Relaxed structures: Ag7Cu

In Ag7Cu, every Ag atom was replaced by Li, Cd, Au or Hg. Each began in the structure of Ag7Cu, and the atoms and the lattice relaxed within its symmetry.

Ag7Cu (Cmmm), relaxed in HISS:
{"group": "Cmmm", "cell": {"a": 8.071, "b": 11.748, "c": 2.878}, "sites": [["Ag", "2b", 0, 0.5, 0], ["Ag", "4i", 0, 0.2547, 0], ["Ag", "8q", 0.2377, 0.1217, 0.5], ["Cu", "2a", 0, 0, 0]]}

Ag7Cu (Cmmm), relaxed in HSE06:
{"group": "Cmmm", "cell": {"a": 8.067, "b": 11.743, "c": 2.878}, "sites": [["Ag", "2b", 0, 0.5, 0], ["Ag", "4i", 0, 0.2548, 0], ["Ag", "8q", 0.2376, 0.1216, 0.5], ["Cu", "2a", 0, 0, 0]]}

Li7Cu (Cmmm), relaxed in r2SCAN:
{"group": "Cmmm", "cell": {"a": 7.692, "b": 12.875, "c": 2.944}, "sites": [["Cu", "2a", 0, 0, 0], ["Li", "2b", 0, 0.5, 0], ["Li", "4i", 0, 0.2688, 0], ["Li", "8q", 0.2067, 0.1133, 0.5]]}

Li7Cu (Cmmm), relaxed in HISS:
{"group": "Cmmm", "cell": {"a": 8.206, "b": 12.427, "c": 2.923}, "sites": [["Cu", "2a", 0, 0, 0], ["Li", "2b", 0, 0.5, 0], ["Li", "4i", 0, 0.2667, 0], ["Li", "8q", 0.2142, 0.1164, 0.5]]}

Li7Cu (Cmmm), relaxed in HSE06 (doubtful: it relaxed to a cell whose proportions differ from the given one's by over 8%):
{"group": "Cmmm", "cell": {"a": 8.179, "b": 12.237, "c": 2.897}, "sites": [["Cu", "2a", 0, 0, 0], ["Li", "2b", 0, 0.5, 0], ["Li", "4i", 0, 0.2653, 0], ["Li", "8q", 0.2156, 0.1166, 0.5]]}

Cd7Cu (Cmmm), relaxed in r2SCAN:
{"group": "Cmmm", "cell": {"a": 7.792, "b": 14.527, "c": 2.905}, "sites": [["Cd", "2b", 0, 0.5, 0], ["Cd", "4i", 0, 0.2772, 0], ["Cd", "8q", 0.2079, 0.1166, 0.5], ["Cu", "2a", 0, 0, 0]]}

Cd7Cu (Cmmm), relaxed in HISS:
{"group": "Cmmm", "cell": {"a": 7.767, "b": 14.717, "c": 2.921}, "sites": [["Cd", "2b", 0, 0.5, 0], ["Cd", "4i", 0, 0.2769, 0], ["Cd", "8q", 0.2081, 0.1175, 0.5], ["Cu", "2a", 0, 0, 0]]}

Cd7Cu (Cmmm), relaxed in HSE06:
{"group": "Cmmm", "cell": {"a": 7.813, "b": 14.836, "c": 2.921}, "sites": [["Cd", "2b", 0, 0.5, 0], ["Cd", "4i", 0, 0.2771, 0], ["Cd", "8q", 0.2076, 0.1172, 0.5], ["Cu", "2a", 0, 0, 0]]}

Au7Cu (Cmmm), relaxed in r2SCAN:
{"group": "Cmmm", "cell": {"a": 7.351, "b": 12.462, "c": 2.942}, "sites": [["Au", "2b", 0, 0.5, 0], ["Au", "4i", 0, 0.2624, 0], ["Au", "8q", 0.2262, 0.1186, 0.5], ["Cu", "2a", 0, 0, 0]]}

Au7Cu (Cmmm), relaxed in HISS (doubtful: it relaxed to a cell whose proportions differ from the given one's by over 8%):
{"group": "Cmmm", "cell": {"a": 8.014, "b": 11.695, "c": 2.886}, "sites": [["Au", "2b", 0, 0.5, 0], ["Au", "4i", 0, 0.2508, 0], ["Au", "8q", 0.2396, 0.1212, 0.5], ["Cu", "2a", 0, 0, 0]]}

Au7Cu (Cmmm), relaxed in HSE06 (doubtful: it relaxed to a cell whose proportions differ from the given one's by over 8%):
{"group": "Cmmm", "cell": {"a": 7.997, "b": 11.73, "c": 2.891}, "sites": [["Au", "2b", 0, 0.5, 0], ["Au", "4i", 0, 0.2518, 0], ["Au", "8q", 0.2385, 0.121, 0.5], ["Cu", "2a", 0, 0, 0]]}

Hg7Cu (Cmmm), unstable to distortion according to a learned potential, relaxed in r2SCAN:
{"group": "Cmmm", "cell": {"a": 8.318, "b": 15.004, "c": 2.939}, "sites": [["Cu", "2a", 0, 0, 0], ["Hg", "2b", 0, 0.5, 0], ["Hg", "4i", 0, 0.2829, 0], ["Hg", "8q", 0.198, 0.1148, 0.5]]}

Hg7Cu (Cmmm), unstable to distortion according to a learned potential, relaxed in HISS:
{"group": "Cmmm", "cell": {"a": 8.084, "b": 15.423, "c": 2.878}, "sites": [["Cu", "2a", 0, 0, 0], ["Hg", "2b", 0, 0.5, 0], ["Hg", "4i", 0, 0.2801, 0], ["Hg", "8q", 0.202, 0.1153, 0.5]]}

Hg7Cu (Cmmm), unstable to distortion according to a learned potential, relaxed in HSE06:
{"group": "Cmmm", "cell": {"a": 8.144, "b": 15.471, "c": 2.903}, "sites": [["Cu", "2a", 0, 0, 0], ["Hg", "2b", 0, 0.5, 0], ["Hg", "4i", 0, 0.2803, 0], ["Hg", "8q", 0.2013, 0.1147, 0.5]]}

Li7Cu (Cmmm), held on the lattice of Ag7Cu, relaxed in PBEsol:
{"group": "Cmmm", "cell": {"a": 7.8, "b": 11.462, "c": 2.87}, "sites": [["Cu", "2a", 0, 0, 0], ["Li", "2b", 0, 0.5, 0], ["Li", "4i", 0, 0.2583, 0], ["Li", "8q", 0.2194, 0.1167, 0.5]]}

Li7Cu (Cmmm), held on the lattice of Ag7Cu, relaxed in r2SCAN:
{"group": "Cmmm", "cell": {"a": 7.877, "b": 11.609, "c": 2.904}, "sites": [["Cu", "2a", 0, 0, 0], ["Li", "2b", 0, 0.5, 0], ["Li", "4i", 0, 0.2594, 0], ["Li", "8q", 0.2173, 0.1163, 0.5]]}

Li7Cu (Cmmm), held on the lattice of Ag7Cu, relaxed in HISS:
{"group": "Cmmm", "cell": {"a": 8.069, "b": 11.749, "c": 2.879}, "sites": [["Cu", "2a", 0, 0, 0], ["Li", "2b", 0, 0.5, 0], ["Li", "4i", 0, 0.2618, 0], ["Li", "8q", 0.2197, 0.1179, 0.5]]}

Li7Cu (Cmmm), held on the lattice of Ag7Cu, relaxed in HSE06:
{"group": "Cmmm", "cell": {"a": 8.067, "b": 11.743, "c": 2.878}, "sites": [["Cu", "2a", 0, 0, 0], ["Li", "2b", 0, 0.5, 0], ["Li", "4i", 0, 0.2618, 0], ["Li", "8q", 0.2196, 0.1177, 0.5]]}
